Tetragonal Hf3TaMn2Au18 from first principles

Hf3TaMn2Au18 was derived from Nb2MnPt9 (P4/mmm) by replacing Pt by Au, then replacing Nb by Hf, then replacing 25% of the Hf by Ta in an ordered pattern.

The geometry is from r2SCAN (our DFT code, 500 eV cutoff) under symmetry constraints. Single-point runs followed with N12 (VASP). Values from PBEsol (our DFT code) and the machine-learned potential PET-OMat-S follow a separate relaxation.

Computing times, on virtual CPUs of a shared AMD EPYC server
Method | k-points | One run
r2SCAN (our DFT code) | 5×5×5 | 4.7 min on 6 CPUs
r2SCAN (VASP) | 5×5×5 | not given
PBEsol (our DFT code) | 5×5×5 | 2.9 min on 4 CPUs
N12 (VASP) | 5×5×5 | not given
r2SCAN (our DFT code, second run) | 5×5×5 | 3.9 min on 4 CPUs
PET-OMat-S | n/a | under 1 s on 1 CPU
PBEsol+DMFT (w2dynamics) | 6×6×6 | not given
One run is the wall time to compute the 24-atom cell from scratch, at fixed geometry with those k-points, plus any analysis of its bands, orbitals and charges, which differs between methods. DMFT's k-points and times are for primitive cells, which can have fewer atoms, and one run covers its bands and all the iterations of its loop.

r2SCAN tends to overstate a metal's moments. The formation energy's elemental references include antiferromagnetic fcc Mn. N12 is a nonseparable gradient functional of the Minnesota family, fitted to molecules and solids. The density of states is a broadened average over interpolated bands, and can be 20% or more from the value at the Fermi level itself. Bulk Hf3TaMn2Au18 was computed with parallel spins. At its relaxed geometry under PBEsol, one antiparallel start ends within 15 meV per magnetic atom, so the true order is left open.

The crystal is tetragonal, I4mm (No. 107), with a = 5.909 Å, c = 24.652 Å. Its sites are Mn 2a (0, 0, 0.0000), 2a (0, 0, 0.5012); Ta 2a (0, 0, 0.1635); Hf 2a (0, 0, 0.6643), 2a (0, 0, 0.3359), 2a (0, 0, 0.8354); Au 4b (0, 1/2, 0.0004), 8c (0.248, 0.248, 0.2493), 4b (0, 1/2, 0.1662), 4b (0, 1/2, 0.3330), 8c (0.249, 0.249, 0.0832), 8c (0.250, 0.250, 0.4176).

At 0 K, PET-OMat-S finds a vibration that is very soft or unstable.

Property | r2SCAN | PBEsol | PET-OMat-S | N12
Formation energy (eV/atom) | −0.125 | −0.072 | −0.103 | n/a
Spin moment per atom (μB) | 0.47 | 0.38 | n/a | 0.35
Volume per atom (Å³) | 17.93 | 17.40 | 18.21 | n/a
Density of states within 0.4 eV of E_F (states/eV per atom) | 0.73 | 0.90 | n/a | 0.99

It has no band gap in r2SCAN. Dynamical mean-field theory (PBEsol+DMFT in w2dynamics; U = 6 eV and J = 0.76 eV on Mn d) describes the paramagnet at 600 K. Such results depend on U and J. The paramagnet is a metal whose carriers scatter strongly off the large moments of Mn, so no mass enhancement is given. It has unscreened d moments of up to 3.8 μB.